Relaxed structures: MoSiC2

One point defect at a time was put into MoSiC2: Si vacancy (site 1 of 2); Mo vacancy (site 1 of 2); C interstitial. The perfect cell has 32 atoms. Its lattice was held, and the atoms relaxed.

A neutral Si vacancy (site 1 of 2) in MoSiC2 (P3m1), 32-atom cell, relaxed in r2SCAN (VASP):
{"group": "P3m1", "cell": {"a": 6.234, "c": 10.989}, "sites": [["C", "1a", 0, 0, 0.5058], ["C", "1a", 0, 0, 0.9966], ["C", "1b", "1/3", "2/3", 0.2447], ["C", "1c", "2/3", "1/3", 0.7627], ["C", "3d", 0.1666, 0.3332, 0.7699], ["C", "3d", 0.3189, 0.1595, 0.2263], ["C", "3d", 0.5028, 0.0056, 0.4881], ["C", "3d", 0.5209, 0.0418, 0.9925], ["Mo", "1a", 0, 0, 0.3214], ["Mo", "1c", "2/3", "1/3", 0.5748], ["Mo", "3d", 0.1736, 0.3472, 0.5761], ["Mo", "3d", 0.5023, 0.0046, 0.307], ["Si", "1a", 0, 0, 0.8227], ["Si", "3d", 0.3268, 0.1634, 0.0552], ["Si", "3d", 0.5003, 0.0006, 0.8217]]}

A neutral Si vacancy (site 1 of 2) in MoSiC2 (P3m1), 32-atom cell, relaxed in PBE (GPAW):
{"group": "P3m1", "cell": {"a": 6.25, "c": 11.038}, "sites": [["C", "1a", 0, 0, 0.5057], ["C", "1a", 0, 0, 0.9963], ["C", "1b", "1/3", "2/3", 0.2456], ["C", "1c", "2/3", "1/3", 0.7616], ["C", "3d", 0.1666, 0.3331, 0.7686], ["C", "3d", 0.3191, 0.1596, 0.2272], ["C", "3d", 0.5027, 0.0053, 0.4882], ["C", "3d", 0.5203, 0.0406, 0.9923], ["Mo", "1a", 0, 0, 0.322], ["Mo", "1c", "2/3", "1/3", 0.5746], ["Mo", "3d", 0.1734, 0.3468, 0.5764], ["Mo", "3d", 0.5024, 0.0048, 0.3078], ["Si", "1a", 0, 0, 0.8222], ["Si", "3d", 0.3268, 0.1634, 0.0556], ["Si", "3d", 0.5005, 0.0009, 0.8211]]}

A neutral Mo vacancy (site 1 of 2) in MoSiC2 (P3m1), 32-atom cell, relaxed in r2SCAN (VASP):
{"group": "P3m1", "cell": {"a": 6.234, "c": 10.989}, "sites": [["C", "1a", 0, 0, 0.7804], ["C", "1b", "1/3", "2/3", 0.4964], ["C", "1b", "1/3", "2/3", 0.9959], ["C", "1c", "2/3", "1/3", 0.2281], ["C", "3d", 0.1678, 0.3356, 0.2258], ["C", "3d", 0.3351, 0.1675, 0.9989], ["C", "3d", 0.3387, 0.1694, 0.4914], ["C", "3d", 0.5007, 0.0014, 0.767], ["Mo", "1b", "1/3", "2/3", 0.3124], ["Mo", "3d", 0.332, 0.166, 0.3143], ["Mo", "3d", 0.5057, 0.0115, 0.5736], ["Si", "1b", "1/3", "2/3", 0.8191], ["Si", "1c", "2/3", "1/3", 0.0547], ["Si", "3d", 0.1669, 0.3337, 0.0515], ["Si", "3d", 0.331, 0.1655, 0.8201]]}

A neutral C interstitial in MoSiC2 (P3m1), 32-atom cell, relaxed in r2SCAN (VASP):
33
Lattice="3.117 -5.3987 0 -6.2339 0 0 0 0 -10.989" pbc="T T T"
C -0.081 -3.632 -10.977
C -1.649 -0.938 -10.929
Si -3.235 -3.726 -9.147
Si -0.092 -3.638 -9.068
Si -4.856 -0.917 -9.147
Si -1.689 -0.961 -9.024
C -3.337 -1.913 -8.588
C 1.451 -4.57 -8.509
C -1.661 -4.544 -8.507
C -0.127 -1.836 -8.509
C -3.917 -2.247 -7.306
Mo -1.482 -4.441 -6.376
Mo 1.692 -4.208 -6.365
Mo 0.306 -1.808 -6.365
C -1.373 -0.778 -5.692
Mo -3.073 -1.76 -5.59
C 0.05 -3.556 -5.432
C -2.934 -3.8 -5.209
C -4.77 -0.62 -5.209
Mo -1.457 -0.827 -3.555
Mo -0.095 -3.64 -3.45
Mo -3.074 -3.514 -3.279
Mo -4.592 -0.884 -3.279
C -1.485 -2.524 -2.452
C -2.941 -0.003 -2.452
C -0.04 -0.009 -2.471
C 1.46 -2.742 -2.441
Si -1.616 -2.705 -0.585
Si 1.47 -2.736 -0.588
Si -3.163 -0.026 -0.585
Si -0.098 -0.042 -0.612
C -3.188 -3.642 -0.054
C -4.76 -0.918 -0.054

A neutral C interstitial in MoSiC2 (P3m1), 32-atom cell, relaxed in PBE (GPAW):
33
Lattice="3.1248 -5.4122 0 -6.2495 0 0 0 0 -11.0376" pbc="T T T"
C -0.082 -3.641 -11.021
C -1.655 -0.942 -10.974
Si -3.243 -3.741 -9.184
Si -4.874 -0.916 -9.184
Si -0.091 -3.647 -9.099
Si -1.698 -0.966 -9.057
C -3.351 -1.92 -8.615
C -1.663 -4.554 -8.531
C 1.455 -4.583 -8.53
C -0.129 -1.84 -8.53
C -3.935 -2.258 -7.339
Mo -1.479 -4.448 -6.409
Mo 1.701 -4.22 -6.392
Mo 0.309 -1.808 -6.392
C -1.381 -0.783 -5.723
Mo -3.089 -1.769 -5.614
C 0.055 -3.562 -5.456
C -2.936 -3.813 -5.232
C -4.783 -0.614 -5.232
Mo -1.458 -0.827 -3.585
Mo -0.09 -3.646 -3.475
Mo -3.08 -3.519 -3.3
Mo -4.6 -0.886 -3.3
C 0.18 -5.411 -2.47
C 1.463 -2.749 -2.46
C -1.484 -2.529 -2.47
C -0.034 -0.005 -2.49
Si -1.622 -2.714 -0.591
Si 1.472 -2.744 -0.593
Si -3.174 -0.026 -0.591
Si -0.102 -0.045 -0.617
C -3.197 -3.652 -0.053
C -4.773 -0.921 -0.053
